Relaxed structures: ZrSi2N4

Biaxial strain was applied to ZrSi2N4 in the (0001) plane. Positive strain is tensile. Indices refer to the conventional cell of the ordered crystal (R3m). The atoms and the rest of the lattice relaxed, so that the only stress is the imposed one.

ZrSi2N4 (R3m), +1.2% biaxial strain in the (0001) plane, relaxed in PBEsol (doubtful):
{"group": "R3m", "cell": {"a": 5.793, "c": 15.068}, "sites": [["N", "3a", 0, 0, 0.4001], ["N", "3a", 0, 0, 0.8547], ["N", "9b", 0.0251, 0.5125, 0.39], ["N", "9b", 0.1669, 0.3337, 0.2018], ["Si", "3a", 0, 0, 0.2288], ["Si", "9b", 0.1703, 0.3407, 0.457], ["Zr", "3a", 0, 0, 0.6235], ["Zr", "3a", 0, 0, 0.9965]]}

ZrSi2N4 (R3m), +2.4% biaxial strain in the (0001) plane, relaxed in PBEsol (doubtful):
{"group": "R3m", "cell": {"a": 5.862, "c": 14.628}, "sites": [["N", "3a", 0, 0, 0.391], ["N", "3a", 0, 0, 0.8575], ["N", "9b", 0.0042, 0.5021, 0.8681], ["N", "9b", 0.0304, 0.5152, 0.3894], ["Si", "3a", 0, 0, 0.2402], ["Si", "9b", 0.1729, 0.3459, 0.4563], ["Zr", "3a", 0, 0, 0.0016], ["Zr", "3a", 0, 0, 0.6184]]}

ZrSi2N4 (R3m), +3.6% biaxial strain in the (0001) plane, relaxed in PBEsol (doubtful):
{"group": "R3m", "cell": {"a": 5.931, "c": 14.399}, "sites": [["N", "3a", 0, 0, 0.1404], ["N", "3a", 0, 0, 0.6125], ["N", "9b", 0.1701, 0.3402, 0.4653], ["N", "9b", 0.1837, 0.3674, 0.9446], ["Si", "3a", 0, 0, 0.7561], ["Si", "9b", 0.0163, 0.5082, 0.8775], ["Zr", "3a", 0, 0, 0.3848], ["Zr", "3a", 0, 0, 0.9941]]}

ZrSi2N4 (R3m), +3.6% biaxial strain in the (0001) plane, other dimensions held, relaxed in PBEsol (doubtful):
{"group": "R3m", "cell": {"a": 5.931, "c": 15.343}, "sites": [["N", "3a", 0, 0, 0.4082], ["N", "3a", 0, 0, 0.8539], ["N", "9b", 0.0031, 0.5016, 0.871], ["N", "9b", 0.026, 0.513, 0.3893], ["Si", "3a", 0, 0, 0.2227], ["Si", "9b", 0.1719, 0.3438, 0.4557], ["Zr", "3a", 0, 0, 0.62], ["Zr", "3a", 0, 0, 0.9972]]}
